Relaxed structures: AuCoS2

In AuCoS2, every Co atom was replaced by V, Mn, Ni or Rh. Each began in the structure of AuCoS2, and the atoms and the lattice relaxed within its symmetry.

AuCoS2 (R-3m), relaxed in CAM-B3LYP (VASP):
{"group": "R-3m", "cell": {"a": 3.374, "c": 20.825}, "sites": [["Au", "3b", 0, 0, 0.5], ["Co", "3a", 0, 0, 0], ["S", "6c", 0, 0, 0.3884]]}

AuCoS2 (R-3m), relaxed in HSE06 (our DFT code):
{"group": "R-3m", "cell": {"a": 3.365, "c": 20.682}, "sites": [["Au", "3b", 0, 0, 0.5], ["Co", "3a", 0, 0, 0], ["S", "6c", 0, 0, 0.3882]]}

AuVS2 (R-3m), unstable to distortion according to a learned potential, relaxed in LDA (VASP):
{"group": "R-3m", "cell": {"a": 3.108, "c": 22.673}, "sites": [["Au", "3b", 0, 0, 0.5], ["S", "6c", 0, 0, 0.3973], ["V", "3a", 0, 0, 0]]}

AuVS2 (R-3m), unstable to distortion according to a learned potential, relaxed in HSE06 (our DFT code):
{"group": "R-3m", "cell": {"a": 3.216, "c": 22.527}, "sites": [["Au", "3b", 0, 0, 0.5], ["S", "6c", 0, 0, 0.3962], ["V", "3a", 0, 0, 0]]}

AuMnS2 (R-3m), spin-polarized, relaxed in LDA (VASP):
{"group": "R-3m", "cell": {"a": 3.214, "c": 21.508}, "sites": [["Au", "3b", 0, 0, 0.5], ["Mn", "3a", 0, 0, 0], ["S", "6c", 0, 0, 0.3929]]}

AuMnS2 (R-3m), spin-polarized, relaxed in r2SCAN (our DFT code) (doubtful):
{"group": "R-3m", "cell": {"a": 3.597, "c": 21.498}, "sites": [["Au", "3b", 0, 0, 0.5], ["Mn", "3a", 0, 0, 0], ["S", "6c", 0, 0, 0.3937]]}

AuMnS2 (R-3m), spin-polarized, relaxed in HSE06 (our DFT code) (doubtful):
{"group": "R-3m", "cell": {"a": 3.662, "c": 21.443}, "sites": [["Au", "3b", 0, 0, 0.5], ["Mn", "3a", 0, 0, 0], ["S", "6c", 0, 0, 0.3936]]}

AuNiS2 (R-3m), relaxed in LDA (VASP):
{"group": "R-3m", "cell": {"a": 3.298, "c": 20.761}, "sites": [["Au", "3b", 0, 0, 0.5], ["Ni", "3a", 0, 0, 0], ["S", "6c", 0, 0, 0.3897]]}

AuNiS2 (R-3m), relaxed in r2SCAN (our DFT code):
{"group": "R-3m", "cell": {"a": 3.383, "c": 20.956}, "sites": [["Au", "3b", 0, 0, 0.5], ["Ni", "3a", 0, 0, 0], ["S", "6c", 0, 0, 0.3899]]}

AuNiS2 (R-3m), relaxed in HSE06 (our DFT code):
{"group": "R-3m", "cell": {"a": 3.382, "c": 20.905}, "sites": [["Au", "3b", 0, 0, 0.5], ["Ni", "3a", 0, 0, 0], ["S", "6c", 0, 0, 0.3894]]}

AuRhS2 (R-3m), relaxed in LDA (VASP):
{"group": "R-3m", "cell": {"a": 3.491, "c": 20.649}, "sites": [["Au", "3b", 0, 0, 0.5], ["Rh", "3a", 0, 0, 0], ["S", "6c", 0, 0, 0.3898]]}

AuRhS2 (R-3m), relaxed in CAM-B3LYP (VASP):
{"group": "R-3m", "cell": {"a": 3.567, "c": 20.949}, "sites": [["Au", "3b", 0, 0, 0.5], ["Rh", "3a", 0, 0, 0], ["S", "6c", 0, 0, 0.3896]]}

AuMnS2 (R-3m), held on the lattice of AuCoS2, spin-polarized, relaxed in PBEsol (our DFT code):
{"group": "R-3m", "cell": {"a": 3.316, "c": 20.507}, "sites": [["Au", "3b", 0, 0, 0.5], ["Mn", "3a", 0, 0, 0], ["S", "6c", 0, 0, 0.3911]]}

AuMnS2 (R-3m), held on the lattice of AuCoS2, spin-polarized, relaxed in LDA (VASP):
{"group": "R-3m", "cell": {"a": 3.284, "c": 20.43}, "sites": [["Au", "3b", 0, 0, 0.5], ["Mn", "3a", 0, 0, 0], ["S", "6c", 0, 0, 0.3913]]}

AuMnS2 (R-3m), held on the lattice of AuCoS2, spin-polarized, relaxed in r2SCAN (our DFT code) (doubtful: the cells may be in different spin or electronic states, so their differences needn't come from the stated change):
{"group": "R-3m", "cell": {"a": 3.358, "c": 20.704}, "sites": [["Au", "3b", 0, 0, 0.5], ["Mn", "3a", 0, 0, 0], ["S", "6c", 0, 0, 0.3914]]}

AuMnS2 (R-3m), held on the lattice of AuCoS2, spin-polarized, relaxed in HSE06 (our DFT code) (doubtful: the cells may be in different spin or electronic states, so their differences needn't come from the stated change):
{"group": "R-3m", "cell": {"a": 3.366, "c": 20.681}, "sites": [["Au", "3b", 0, 0, 0.5], ["Mn", "3a", 0, 0, 0], ["S", "6c", 0, 0, 0.3914]]}
